Relaxed structures: Ti2Te3

A uniaxial stress strained Ti2Te3 along [0001]. Positive strain is tensile. The atoms and the rest of the lattice relaxed, so that the only stress is the imposed one.

Ti2Te3 (P-31c), relaxed in r2SCAN (VASP):
{"group": "P-31c", "cell": {"a": 6.797, "c": 12.675}, "sites": [["Te", "12i", 0.0103, 0.3347, 0.8703], ["Ti", "2b", 0, 0, 0], ["Ti", "2c", "1/3", "2/3", 0.25], ["Ti", "4f", "1/3", "2/3", 0.01]]}

Ti2Te3 (P-31c), relaxed in PBEsol (GPAW):
{"group": "P-31c", "cell": {"a": 6.624, "c": 12.481}, "sites": [["Te", "12i", 0.0156, 0.3357, 0.8669], ["Ti", "2b", 0, 0, 0], ["Ti", "2c", "1/3", "2/3", 0.25], ["Ti", "4f", "1/3", "2/3", 0.0095]]}

Ti2Te3 (P-31c), -1.6% uniaxial strain along [0001], relaxed in r2SCAN (VASP):
{"group": "P-31c", "cell": {"a": 6.827, "c": 12.473}, "sites": [["Te", "12i", 0.0107, 0.3346, 0.8696], ["Ti", "2b", 0, 0, 0], ["Ti", "2c", "1/3", "2/3", 0.25], ["Ti", "4f", "1/3", "2/3", 0.0096]]}

Ti2Te3 (P-31c), -1.6% uniaxial strain along [0001], relaxed in PBEsol (GPAW):
{"group": "P-31c", "cell": {"a": 6.658, "c": 12.282}, "sites": [["Te", "12i", 0.016, 0.3357, 0.8662], ["Ti", "2b", 0, 0, 0], ["Ti", "2c", "1/3", "2/3", 0.25], ["Ti", "4f", "1/3", "2/3", 0.0095]]}

Ti2Te3 (P-31c), -0.8% uniaxial strain along [0001], relaxed in r2SCAN (VASP):
{"group": "P-31c", "cell": {"a": 6.812, "c": 12.574}, "sites": [["Te", "12i", 0.0105, 0.3347, 0.87], ["Ti", "2b", 0, 0, 0], ["Ti", "2c", "1/3", "2/3", 0.25], ["Ti", "4f", "1/3", "2/3", 0.0098]]}

Ti2Te3 (P-31c), -0.8% uniaxial strain along [0001], relaxed in PBEsol (GPAW):
{"group": "P-31c", "cell": {"a": 6.641, "c": 12.382}, "sites": [["Te", "12i", 0.0158, 0.3357, 0.8665], ["Ti", "2b", 0, 0, 0], ["Ti", "2c", "1/3", "2/3", 0.25], ["Ti", "4f", "1/3", "2/3", 0.0095]]}

Ti2Te3 (P-31c), +0.8% uniaxial strain along [0001], relaxed in r2SCAN (VASP):
{"group": "P-31c", "cell": {"a": 6.782, "c": 12.777}, "sites": [["Te", "12i", 0.01, 0.3347, 0.8707], ["Ti", "2b", 0, 0, 0], ["Ti", "2c", "1/3", "2/3", 0.25], ["Ti", "4f", "1/3", "2/3", 0.01]]}

Ti2Te3 (P-31c), +0.8% uniaxial strain along [0001], relaxed in PBEsol (GPAW):
{"group": "P-31c", "cell": {"a": 6.607, "c": 12.582}, "sites": [["Te", "12i", 0.0153, 0.3357, 0.8672], ["Ti", "2b", 0, 0, 0], ["Ti", "2c", "1/3", "2/3", 0.25], ["Ti", "4f", "1/3", "2/3", 0.0095]]}

Ti2Te3 (P-31c), +1.6% uniaxial strain along [0001], relaxed in r2SCAN (VASP):
{"group": "P-31c", "cell": {"a": 6.767, "c": 12.878}, "sites": [["Te", "12i", 0.0097, 0.3347, 0.8711], ["Ti", "2b", 0, 0, 0], ["Ti", "2c", "1/3", "2/3", 0.25], ["Ti", "4f", "1/3", "2/3", 0.01]]}

Ti2Te3 (P-31c), +1.6% uniaxial strain along [0001], relaxed in PBEsol (GPAW):
{"group": "P-31c", "cell": {"a": 6.592, "c": 12.681}, "sites": [["Te", "12i", 0.0151, 0.3357, 0.8676], ["Ti", "2b", 0, 0, 0], ["Ti", "2c", "1/3", "2/3", 0.25], ["Ti", "4f", "1/3", "2/3", 0.0094]]}

Ti2Te3 (P-31c), +1.6% uniaxial strain along [0001], other dimensions held, relaxed in r2SCAN (VASP):
{"group": "P-31c", "cell": {"a": 6.797, "c": 12.878}, "sites": [["Te", "12i", 0.0091, 0.3346, 0.8714], ["Ti", "2b", 0, 0, 0], ["Ti", "2c", "1/3", "2/3", 0.25], ["Ti", "4f", "1/3", "2/3", 0.01]]}

Ti2Te3 (P-31c), +1.6% uniaxial strain along [0001], other dimensions held, relaxed in PBEsol (GPAW):
{"group": "P-31c", "cell": {"a": 6.624, "c": 12.681}, "sites": [["Te", "12i", 0.0143, 0.3356, 0.8679], ["Ti", "2b", 0, 0, 0], ["Ti", "2c", "1/3", "2/3", 0.25], ["Ti", "4f", "1/3", "2/3", 0.0094]]}
